Relaxed structures: AgAuSn

In AgAuSn, every Ag atom was replaced by Ni, Pd or Cd. Each began in the structure of AgAuSn, and the atoms and the lattice relaxed within its symmetry.

AgAuSn (F-43m), relaxed in AM05 (Quantum ESPRESSO):
{"group": "F-43m", "cell": {"a": 6.381}, "sites": [["Ag", "4a", 0, 0, 0], ["Au", "4c", 0.25, 0.25, 0.25], ["Sn", "4b", 0, 0, 0.5]]}

AgAuSn (F-43m), relaxed in SCAN (VASP):
{"group": "F-43m", "cell": {"a": 6.399}, "sites": [["Ag", "4a", 0, 0, 0], ["Au", "4c", 0.25, 0.25, 0.25], ["Sn", "4b", 0, 0, 0.5]]}

NiAuSn (F-43m), unstable to distortion according to a learned potential, relaxed in PBEsol (GPAW):
{"group": "F-43m", "cell": {"a": 6.103}, "sites": [["Au", "4c", 0.25, 0.25, 0.25], ["Ni", "4a", 0, 0, 0], ["Sn", "4b", 0, 0, 0.5]]}

NiAuSn (F-43m), unstable to distortion according to a learned potential, relaxed in AM05 (Quantum ESPRESSO):
{"group": "F-43m", "cell": {"a": 6.092}, "sites": [["Au", "4c", 0.25, 0.25, 0.25], ["Ni", "4a", 0, 0, 0], ["Sn", "4b", 0, 0, 0.5]]}

PdAuSn (F-43m), unstable to distortion according to a learned potential, relaxed in PBEsol (GPAW):
{"group": "F-43m", "cell": {"a": 6.268}, "sites": [["Au", "4c", 0.25, 0.25, 0.25], ["Pd", "4a", 0, 0, 0], ["Sn", "4b", 0, 0, 0.5]]}

PdAuSn (F-43m), unstable to distortion according to a learned potential, relaxed in AM05 (Quantum ESPRESSO):
{"group": "F-43m", "cell": {"a": 6.256}, "sites": [["Au", "4c", 0.25, 0.25, 0.25], ["Pd", "4a", 0, 0, 0], ["Sn", "4b", 0, 0, 0.5]]}

PdAuSn (F-43m), unstable to distortion according to a learned potential, relaxed in SCAN (VASP):
{"group": "F-43m", "cell": {"a": 6.257}, "sites": [["Au", "4c", 0.25, 0.25, 0.25], ["Pd", "4a", 0, 0, 0], ["Sn", "4b", 0, 0, 0.5]]}

CdAuSn (F-43m), relaxed in r2SCAN (VASP):
{"group": "F-43m", "cell": {"a": 6.558}, "sites": [["Au", "4c", 0.25, 0.25, 0.25], ["Cd", "4a", 0, 0, 0], ["Sn", "4b", 0, 0, 0.5]]}

CdAuSn (F-43m), relaxed in PBEsol (GPAW):
{"group": "F-43m", "cell": {"a": 6.505}, "sites": [["Au", "4c", 0.25, 0.25, 0.25], ["Cd", "4a", 0, 0, 0], ["Sn", "4b", 0, 0, 0.5]]}

CdAuSn (F-43m), relaxed in AM05 (Quantum ESPRESSO):
{"group": "F-43m", "cell": {"a": 6.5}, "sites": [["Au", "4c", 0.25, 0.25, 0.25], ["Cd", "4a", 0, 0, 0], ["Sn", "4b", 0, 0, 0.5]]}

PdAuSn (F-43m), held on the lattice of AgAuSn, relaxed in r2SCAN (VASP):
{"group": "F-43m", "cell": {"a": 6.451}, "sites": [["Au", "4c", 0.25, 0.25, 0.25], ["Pd", "4a", 0, 0, 0], ["Sn", "4b", 0, 0, 0.5]]}

PdAuSn (F-43m), held on the lattice of AgAuSn, relaxed in PBEsol (GPAW):
{"group": "F-43m", "cell": {"a": 6.398}, "sites": [["Au", "4c", 0.25, 0.25, 0.25], ["Pd", "4a", 0, 0, 0], ["Sn", "4b", 0, 0, 0.5]]}

PdAuSn (F-43m), held on the lattice of AgAuSn, relaxed in AM05 (Quantum ESPRESSO):
{"group": "F-43m", "cell": {"a": 6.381}, "sites": [["Au", "4c", 0.25, 0.25, 0.25], ["Pd", "4a", 0, 0, 0], ["Sn", "4b", 0, 0, 0.5]]}
